Tetragonal LaCo3Si from first principles

The starting structure is that of EuPt3P (P4/nmm), with Pt replaced by Co, Eu replaced by La, and P replaced by Si.

Method
VASP relaxed the atoms and the lattice in PBE, with PBE PAW potentials (Si, Co, La), a 520 eV cutoff, Gaussian smearing of 0.1 eV and 5×5×3 k-points along the computed cell's own vectors. The spins are collinear and spin–orbit coupling is left out, so no moment has an orbital part. An atom's moment is the part within a sphere round it, so the atoms' moments needn't add up to the cell's. In a test, such moments on V to Ni lay typically 0.2 to 0.4 μB from measured ordered moments. In a test, a search of spin orders like the one below ended with antiparallel spins for three in four known antiferromagnets, and with parallel ones for seven in eight ferromagnets.

Computing times, on virtual CPUs of a shared server
Method | k-points | Work | Runs | Total CPU time
PBE (VASP) | 5×5×3 | 1 cell of 20 atoms, relaxed | 7 | 3.2 h
A total includes any relaxation, mostly from another method's geometry, and further runs for band edges, spin states, other properties or references, whose cells and meshes can differ.

The PBE formation energy is against the pure elements, each relaxed by the same method, and has no fitted corrections. In a test on known compounds, such values lay typically 0.05 eV per atom from measured enthalpies, and over 0.18 in one case of ten. It doesn't show whether the crystal is stable against other compounds.

Results
Property | Method and value
Net spin moment of the 20-atom cell | PBE gives 0.00 μB
Formation energy | PBE gives −0.286 eV/atom
Volume | PBE gives 15.83 Å³ per atom

In PBE the state given has antiparallel spins that cancel, and no gap or one of under 0.1 eV. Its spins started with sizes of 2.5 μB on Co. The cell was doubled to hold this order. The crystal was first relaxed from a start with parallel spins, and two other patterns of signs were then tried at that geometry. The lower lay 12 meV per atom of Co below the first state, so it was relaxed in its turn and is the one given. The first had parallel spins, with a net moment of 8.94 μB for this cell. An order that wasn't tried may lie lower. The relaxation kept the symmetry of the atoms and their starting spins. Any distortions of under 0.02 Å were then averaged out.

Structure
The crystal is tetragonal (P4/nmm). Its 20-atom cell in fractional coordinates:
a, b, c = 5.719, 5.719, 9.679 Å; α, β, γ = 90°, 90°, 90°
Si 0 0.5 0.3738
Si 0.5 0 0.1262
Si 0 0.5 0.8738
Si 0.5 0 0.6262
Co 0 0.5 0.1156
Co 0.5 0 0.3844
Co 0.25 0.25 0.25
Co 0.25 0.75 0.25
Co 0.75 0.75 0.25
Co 0.75 0.25 0.25
Co 0 0.5 0.6156
Co 0.5 0 0.8844
Co 0.25 0.25 0.75
Co 0.25 0.75 0.75
Co 0.75 0.75 0.75
Co 0.75 0.25 0.75
La 0 0 0
La 0.5 0.5 0
La 0 0 0.5
La 0.5 0.5 0.5

Spin moments in μB, in the same order of atoms:
PBE: −0.01 −0.01 0.01 0.01 1.20 1.20 0.86 0.86 0.86 0.86 −1.20 −1.20 −0.86 −0.86 −0.86 −0.86 0.00 0.00 0.00 0.00